Computed properties of Mg2ZnBN3 (P63/mmc)

The starting structure is a calculated one, made by putting other elements into a structure from the Materials Project or the Crystallography Open Database and relaxing it with the learned potential PET-OMat.

r2SCAN: meta-GGA DFT (our DFT code), gave the structure
PBEsol: plane-wave DFT (our DFT code), relaxed for itself
MACE-MPA-0: machine-learned potential, relaxed for itself
HSE06: hybrid DFT (our DFT code), relaxed for itself

Computing times, on virtual CPUs of a shared AMD EPYC server
Method | k-points | One run
r2SCAN (our DFT code) | 9×9×2 | 34 s on 1 CPU
r2SCAN (GPAW) | 9×9×2 | not given
PBEsol (our DFT code) | 9×9×2 | 17 s on 1 CPU
v2-sregTM (VASP) | 9×9×2 | not given
LAK (VASP) | 9×9×2 | not given
RS-DDH (our DFT code) | 5×5×1 | 28 s on 1 CPU
HSE06 (our DFT code) | 4×4×1 | 23 s on 1 CPU
MACE-MPA-0 | n/a | under 1 s on 1 CPU
One run is the wall time to compute the 14-atom cell from scratch, at fixed geometry with those k-points, plus any analysis of its bands, orbitals and charges, which differs between methods. One run of RS-DDH (our DFT code) leaves out the run for its permittivity. Semilocal runs correct the energies, forces and stresses of HSE06 (our DFT code) for a coarse k-mesh, and a single run's time leaves them out.

The crystal is hexagonal (P63/mmc). Its primitive cell in extended XYZ format, in Å:
14
Lattice="3.444 0 0 -1.722 2.9826 0 0 0 16.4813" pbc="T T T"
B 0 0 0
B 0 0 8.241
N 0 1.988 4.12
N 1.722 0.994 12.361
N 0 0 1.337
N 0 0 15.144
N 0 0 9.578
N 0 0 6.904
Mg 0 1.988 2.024
Mg 1.722 0.994 14.458
Mg 1.722 0.994 10.264
Mg 0 1.988 6.217
Zn 0 0 4.12
Zn 0 0 12.361

Mg has 4 N at 2.10 Å; Zn has 3 N at 1.99 Å.

Property | Method and value
Formation energy (eV/atom) | r2SCAN gives −0.861, PBEsol gives −0.737, MACE-MPA-0 gives −0.758, HSE06 gives −0.740
Bulk modulus (GPa) | PBEsol gives 116, MACE-MPA-0 gives 99
Shear modulus (GPa) | PBEsol gives 40, MACE-MPA-0 gives 44

At 0 K, PBEsol finds no imaginary vibration at the zone centre.